Computed properties of CsScSeTe (Fmmm)

This crystal was built from KAlSeTe (Fmmm; itself made from NaAlTe2 by substitution) by replacing K by Cs, then replacing Al by Sc.

How was it computed?
VASP relaxed the cell in PBE, with PBE PAW potentials (Sc_sv, Se, Te, Cs_sv), a 450 eV cutoff, Gaussian smearing of 0.02 eV. A copy was also relaxed with the machine-learned potential PET-OMAD-S.

Computing times, on virtual CPUs of a shared server
Method | k-points | One run
PBE (VASP) | 5×5×5 | 2.9 min on 2 CPUs
PET-OMAD-S | n/a | under 1 s on 1 CPU
One run is the wall time to compute the 8-atom cell from scratch, at fixed geometry with those k-points, plus any analysis of its bands, orbitals and charges, which differs between methods.

Spin-orbit coupling is left out of the properties listed below, though the crystal holds Te.

Where are the atoms?
The crystal is orthorhombic (Fmmm). Its primitive cell in fractional coordinates:
a, b, c = 9.139, 7.611, 7.304 Å; α, β, γ = 75.55°, 53.75°, 50.7°
Sc 0.2637 0.7363 0.7363
Sc 0.7363 0.2637 0.2637
Cs 0.25 0.25 0.25
Cs 0.75 0.75 0.75
Se 0.3564 0.3564 0.6436
Se 0.6436 0.6436 0.3564
Te 0.1631 0.8369 0.1631
Te 0.8369 0.1631 0.8369

Sc has 2 Se at 2.59 and 2 Te at 2.84 Å.

What does the calculation predict?
Method | Band gap (eV) | Formation energy (eV/atom) | Volume per atom (Å³) | Harmonic-mean electron mass (m_e)
PBE | 1.73 | −1.308 | 38.83 | 0.886
PET-OMAD-S | n/a | −1.291 | 35.41 | n/a

In PBE the gap is indirect; the valence edge is mainly Te p; the conduction edge is mainly Sc d. mBJ in the program VASP has no result, as it failed a test of convergence.

What is known of its stability?
At 0 K, PET-OMAD-S finds almost no stiffness against one strain.